Relaxed structures: Co3Ni2AgIn2

In Co3Ni2AgIn2, every Ni atom was replaced by Cu or Sn. Each began in the structure of Co3Ni2AgIn2, and the atoms and the lattice relaxed within its symmetry.

Co3Cu2AgIn2 (R3m), spin-polarized, relaxed in PBEsol:
{"group": "R3m", "cell": {"a": 4.242, "c": 20.888}, "sites": [["Ag", "3a", 0, 0, 0.8764], ["Co", "3a", 0, 0, 0.1253], ["Co", "3a", 0, 0, 0.3732], ["Co", "3a", 0, 0, 0.6254], ["Cu", "3a", 0, 0, 0.2543], ["Cu", "3a", 0, 0, 0.7468], ["In", "3a", 0, 0, 0.0046], ["In", "3a", 0, 0, 0.494]]}

Co3Cu2AgIn2 (R3m), spin-polarized, relaxed in HSE06:
{"group": "R3m", "cell": {"a": 4.447, "c": 21.793}, "sites": [["Ag", "3a", 0, 0, 0.8758], ["Co", "3a", 0, 0, 0.1284], ["Co", "3a", 0, 0, 0.3741], ["Co", "3a", 0, 0, 0.6216], ["Cu", "3a", 0, 0, 0.2553], ["Cu", "3a", 0, 0, 0.7451], ["In", "3a", 0, 0, 0.0039], ["In", "3a", 0, 0, 0.4956]]}

Co3Sn2AgIn2 (R3m), spin-polarized, relaxed in PBEsol:
{"group": "R3m", "cell": {"a": 4.318, "c": 24.293}, "sites": [["Ag", "3a", 0, 0, 0.8754], ["Co", "3a", 0, 0, 0.1134], ["Co", "3a", 0, 0, 0.3759], ["Co", "3a", 0, 0, 0.6323], ["In", "3a", 0, 0, 0.004], ["In", "3a", 0, 0, 0.4904], ["Sn", "3a", 0, 0, 0.2634], ["Sn", "3a", 0, 0, 0.7453]]}

Co3Sn2AgIn2 (R3m), held on the lattice of Co3Ni2AgIn2, spin-polarized, relaxed in r2SCAN:
{"group": "R3m", "cell": {"a": 4.292, "c": 21.368}, "sites": [["Ag", "3a", 0, 0, 0.8744], ["Co", "3a", 0, 0, 0.124], ["Co", "3a", 0, 0, 0.3757], ["Co", "3a", 0, 0, 0.6255], ["In", "3a", 0, 0, 0.0033], ["In", "3a", 0, 0, 0.4957], ["Sn", "3a", 0, 0, 0.2558], ["Sn", "3a", 0, 0, 0.7457]]}

Co3Sn2AgIn2 (R3m), held on the lattice of Co3Ni2AgIn2, spin-polarized, relaxed in PBEsol:
{"group": "R3m", "cell": {"a": 4.22, "c": 20.941}, "sites": [["Ag", "3a", 0, 0, 0.8744], ["Co", "3a", 0, 0, 0.1253], ["Co", "3a", 0, 0, 0.3758], ["Co", "3a", 0, 0, 0.6241], ["In", "3a", 0, 0, 0.0037], ["In", "3a", 0, 0, 0.4957], ["Sn", "3a", 0, 0, 0.2558], ["Sn", "3a", 0, 0, 0.7452]]}

Co3Sn2AgIn2 (R3m), held on the lattice of Co3Ni2AgIn2, spin-polarized, relaxed in HSE06 (doubtful):
{"group": "R3m", "cell": {"a": 4.398, "c": 21.553}, "sites": [["Ag", "3a", 0, 0, 0.8748], ["Co", "3a", 0, 0, 0.1264], ["Co", "3a", 0, 0, 0.3751], ["Co", "3a", 0, 0, 0.6232], ["In", "3a", 0, 0, 0.0047], ["In", "3a", 0, 0, 0.4946], ["Sn", "3a", 0, 0, 0.2566], ["Sn", "3a", 0, 0, 0.7446]]}
